Computed properties of ZnGa2SnO6 (P-3m1)

ZnGa2SnO6 was derived from ZnGa2GeO6 (P-3m1; itself made from InGaO3 by substitution) by replacing Ge by Sn.

Method
Structure relaxed by r2SCAN+D3(BJ) in our DFT code. Also run on that structure: the hybrid HSE06+D3(BJ) (our DFT code).

Computing times, on virtual CPUs of a shared AMD EPYC server
Method | k-points | One run
r2SCAN+D3(BJ) (our DFT code) | 9×9×2 | 26 s on 1 CPU
r2SCAN+D3(BJ)-ATM (our DFT code) | 9×9×2 | 13 s on 1 CPU
HLE17 (VASP) | 9×9×2 | not given
HISS (our DFT code) | 5×5×1 | 23 s on 1 CPU
HSE06+D3(BJ) (our DFT code) | 7×7×2 | 33 s on 2 CPUs
One run is the wall time to compute the 10-atom cell from scratch, at fixed geometry with those k-points, plus any analysis of its bands, orbitals and charges, which differs between methods. Semilocal runs correct the energies, forces and stresses of HSE06+D3(BJ) (our DFT code) for a coarse k-mesh, and a single run's time leaves them out.

For the thermal conductivity, force constants were fitted to randomly displaced supercells, with k-meshes of their own, for the phonons' Boltzmann equation with three-phonon, four-phonon and isotope scattering. The crystal is perfect, ordered and at its 0 K volume, and conduction and scattering by electrons are left out. With r2SCAN or PBEsol, half of about 90 measured crystals came within a fifth and nine in ten within a factor of 2, not counting the softest and most anharmonic, for which no value is given. In about ten layered crystals, r2SCAN with dispersion was typically 40% too high along the layers, and 0.8 to 2.2 times the measured value across them. A learned potential lacks long-range dipole forces, and is typically 10 to 25% from DFT. The HSE06+D3(BJ) k-mesh is coarse, which can put its gap about 0.05 eV off.

Structure
Trigonal, P-3m1 (No. 164), with a = 3.141 Å, c = 13.548 Å
O 2d (1/3, 2/3, 0.4203), 2d (1/3, 2/3, 0.0739), 2c (0, 0, 0.2446)
Zn 1b (0, 0, 1/2)
Ga 2d (1/3, 2/3, 0.2891)
Sn 1a (0, 0, 0)

Properties
Property | r2SCAN+D3(BJ) | HSE06+D3(BJ)
Band gap (eV) | 0.19 | 1.26
Formation energy (eV/atom) | −1.818 | n/a
Volume per atom (Å³) | 11.57 | n/a
Mean lattice thermal conductivity at 300 K (W/(m K)) | 13.3 | n/a

The r2SCAN+D3(BJ) gap is so narrow that the bands may be crossed or inverted. The hybrid HISS in our DFT code disagrees on the band gap, giving 2.08 eV.

Stability
At 0 K, r2SCAN+D3(BJ) finds no imaginary vibration at the zone centre.